Relaxed structures: CaAg2Ga

Films of CaAg2Ga with (100) faces were cut to different thicknesses. Each has the bulk's composition, and bare surfaces. Indices refer to the conventional cell of the ordered crystal (Pnma). The in-plane lattice was held at the bulk's, and all atoms relaxed.

CaAg2Ga (Pnma), relaxed in PBEsol (VASP):
{"group": "Pnma", "cell": {"a": 7.697, "b": 7.348, "c": 5.685}, "sites": [["Ag", "8d", 0.1773, 0.5554, 0.4085], ["Ca", "4c", 0.0304, 0.75, 0.865], ["Ga", "4c", 0.1237, 0.25, 0.6338]]}

The (100) surface of CaAg2Ga (Pnma), 3.9 Å film, relaxed in r2SCAN (VASP):
8
Lattice="7.385 0 0 0 5.7632 0 0 0 16.3781" pbc="T T F"
Ca 5.539 4.952 6.707
Ga 1.846 3.713 7.17
Ag 4.102 2.341 7.637
Ag 6.975 2.341 7.637
Ag 0.41 5.222 8.741
Ag 3.283 5.222 8.741
Ga 5.539 0.831 9.208
Ca 1.846 2.071 9.671

The (100) surface of CaAg2Ga (Pnma), 3.9 Å film, relaxed in PBEsol (VASP):
8
Lattice="7.3493 0 0 0 5.6847 0 0 0 16.3781" pbc="T T F"
Ca 5.512 4.906 6.722
Ga 1.837 3.629 7.143
Ag 4.09 2.315 7.676
Ag 6.933 2.315 7.676
Ag 0.416 5.158 8.702
Ag 3.259 5.158 8.702
Ga 5.512 0.786 9.235
Ca 1.837 2.063 9.656

The (100) surface of CaAg2Ga (Pnma), 7.7 Å film, relaxed in r2SCAN (VASP):
16
Lattice="7.385 0 0 0 5.7632 0 0 0 20.2382" pbc="T T F"
Ca 5.539 4.957 6.633
Ga 1.846 3.618 7.106
Ag 4.09 2.36 7.641
Ag 6.987 2.36 7.641
Ag 0.425 5.156 8.737
Ag 3.268 5.156 8.737
Ga 5.539 0.76 9.155
Ca 1.846 2.088 9.874
Ca 5.539 3.675 10.364
Ga 1.846 5.003 11.084
Ag 4.117 0.608 11.501
Ag 6.96 0.608 11.501
Ag 0.398 3.403 12.597
Ag 3.295 3.403 12.597
Ga 5.539 2.145 13.132
Ca 1.846 0.806 13.606

The (100) surface of CaAg2Ga (Pnma), 7.7 Å film, relaxed in PBEsol (VASP):
16
Lattice="7.3493 0 0 0 5.6847 0 0 0 20.2382" pbc="T T F"
Ca 5.512 4.91 6.674
Ga 1.837 3.551 7.111
Ag 4.079 2.332 7.682
Ag 6.945 2.332 7.682
Ag 0.422 5.085 8.738
Ag 3.252 5.085 8.738
Ga 5.512 0.738 9.192
Ca 1.837 2.068 9.874
Ca 5.512 3.617 10.364
Ga 1.837 4.947 11.046
Ag 4.097 0.6 11.5
Ag 6.927 0.6 11.5
Ag 0.404 3.353 12.556
Ag 3.27 3.353 12.556
Ga 5.512 2.134 13.127
Ca 1.837 0.775 13.565

The (100) surface of CaAg2Ga (Pnma), 11.6 Å film, relaxed in r2SCAN (VASP):
24
Lattice="7.385 0 0 0 5.7632 0 0 0 24.0983" pbc="T T F"
Ca 5.539 4.929 6.602
Ga 1.846 3.656 7.094
Ag 4.079 2.372 7.631
Ag 6.999 2.372 7.631
Ag 0.42 5.189 8.709
Ag 3.272 5.189 8.709
Ga 5.539 0.771 9.095
Ca 1.846 2.104 9.842
Ca 5.539 3.663 10.345
Ga 1.846 5.002 11.037
Ag 4.108 0.576 11.466
Ag 6.97 0.576 11.466
Ag 0.415 3.458 12.633
Ag 3.277 3.458 12.633
Ga 5.539 2.121 13.061
Ca 1.846 0.781 13.753
Ca 5.539 4.986 14.256
Ga 1.846 3.652 15.004
Ag 4.113 2.308 15.389
Ag 6.965 2.308 15.389
Ag 0.386 5.253 16.467
Ag 3.306 5.253 16.467
Ga 5.539 0.774 17.005
Ca 1.846 2.048 17.496

The (100) surface of CaAg2Ga (Pnma), 11.6 Å film, relaxed in PBEsol (VASP):
24
Lattice="7.3493 0 0 0 5.6847 0 0 0 24.0983" pbc="T T F"
Ca 5.512 4.882 6.672
Ga 1.837 3.583 7.138
Ag 4.068 2.34 7.696
Ag 6.956 2.34 7.696
Ag 0.42 5.121 8.74
Ag 3.255 5.121 8.74
Ga 5.512 0.748 9.158
Ca 1.837 2.082 9.871
Ca 5.512 3.609 10.369
Ga 1.837 4.944 11.039
Ag 4.087 0.568 11.479
Ag 6.937 0.568 11.479
Ag 0.412 3.41 12.62
Ag 3.262 3.41 12.62
Ga 5.512 2.101 13.059
Ca 1.837 0.767 13.729
Ca 5.512 4.924 14.227
Ga 1.837 3.591 14.94
Ag 4.095 2.278 15.359
Ag 6.929 2.278 15.359
Ag 0.394 5.182 16.402
Ag 3.281 5.182 16.402
Ga 5.512 0.74 16.961
Ca 1.837 2.039 17.427
